Crystal record: Sn4PtSe10 (P-3m1)

The starting structure is that of SnSe2 (P-3m1), with 1/5 of the Sn replaced by Pt in one ordered arrangement.

Method
Structure relaxed by r2SCAN+rVV10 in the program VASP. Relaxed separately: rev-vdW-DF2 (VASP).

Computing times, on virtual CPUs of a shared AMD EPYC server
Method | k-points | One run
r2SCAN+rVV10 (VASP) | 10×10×1 | 3.7 min on 8 CPUs
rev-vdW-DF2 (VASP) | 10×10×1 | 3.9 min on 8 CPUs
One run is the wall time to compute the 15-atom cell from scratch, at fixed geometry with those k-points, plus any analysis of its bands, orbitals and charges, which differs between methods.

Spin-orbit coupling is left out of the properties listed below, though the crystal holds Pt. The density of states is a broadened average over interpolated bands, and can be 20% or more from the value at the Fermi level itself.

Structure
data_Sn4PtSe10
_symmetry_space_group_name_H-M 'P-3m1'
_symmetry_Int_Tables_number 164
_cell_length_a 3.807
_cell_length_b 3.807
_cell_length_c 30.264
_cell_angle_alpha 90
_cell_angle_beta 90
_cell_angle_gamma 120
loop_
_atom_site_label
_atom_site_fract_x
_atom_site_fract_y
_atom_site_fract_z
Se1 0.3333 0.6667 0.156
Se2 0.6667 0.3333 0.2583
Se3 0.6667 0.3333 0.0513
Se4 0.6667 0.3333 0.4583
Se5 0.3333 0.6667 0.3632
Sn1 0 0 0.3107
Sn2 0 0 0.1037
Pt1 0 0 0.5

Properties
Band gap (eV): r2SCAN+rVV10 gives 0.21, rev-vdW-DF2 gives 0.00
Formation energy (eV/atom): r2SCAN+rVV10 gives −0.437, rev-vdW-DF2 gives −0.346
Volume per atom (Å³): r2SCAN+rVV10 gives 25.33, rev-vdW-DF2 gives 24.92
Density of states within 0.4 eV of E_F (states/eV per atom): rev-vdW-DF2 gives 0.16